Crystal record: CsPbSnCl5 (Fmmm)

The starting structure is that of CsPb2Br5 (I4/mcm), with Br replaced by Cl and half of the Pb replaced by Sn in one ordered arrangement.

Method
Structure relaxed by PBE in the program GPAW. Also run on that structure: the hybrid PBE0 (VASP). Relaxed separately: the machine-learned potential MACE-MPA-0.

Computing times, on virtual CPUs of a shared server
Method | k-points | One run
PBE (GPAW) | 3×3×3 | 4.7 min on 4 CPUs
r2SCAN (VASP) | 3×3×3 | not given
PBE0 (VASP) | 2×2×2 | not given
MACE-MPA-0 | n/a | under 1 s on 1 CPU
One run is the wall time to compute the 16-atom cell from scratch, at fixed geometry with those k-points, plus any analysis of its bands, orbitals and charges, which differs between methods.

Spin-orbit coupling is left out of the properties listed below, though the crystal holds Pb.

Structure
The crystal is orthorhombic (Fmmm). Its primitive cell in POSCAR format:
CsPbSnCl5
1.0
0 5.7789 7.7602
5.8104 0 7.7602
5.8104 5.7789 0
Cl Sn Cs Pb
10 2 2 2
Direct
0 0 0.5
0.5 0.5 0
0.7208 0.0423 0.9577
0.2792 0.9577 0.0423
0.0423 0.7208 0.2792
0.9577 0.2792 0.7208
0.2183 0.5341 0.7817
0.7817 0.4659 0.2183
0.5341 0.2183 0.4659
0.4659 0.7817 0.5341
0.675 0.325 0.675
0.325 0.675 0.325
0.25 0.25 0.25
0.75 0.75 0.75
0.1757 0.8243 0.8243
0.8243 0.1757 0.1757

Properties
Band gap (eV): PBE gives 3.12, PBE0 gives 4.76
Formation energy (eV/atom): PBE gives −1.387, MACE-MPA-0 gives −1.463
Volume per atom (Å³): PBE gives 32.57, MACE-MPA-0 gives 33.40
Bulk modulus (GPa): MACE-MPA-0 gives 10

In PBE the gap is nearly direct; the valence edge is mainly Cl p and Sn s; the conduction edge is mainly Sn p. Local-orbital LDA in the program SIESTA disagrees on the volume per atom, giving 27.49 Å³.

Stability
At 0 K, local-orbital LDA in the program SIESTA finds no imaginary vibration at the zone centre, though MACE-MPA-0 finds it unstable, with imaginary vibration at the zone centre (down to 60i cm⁻¹).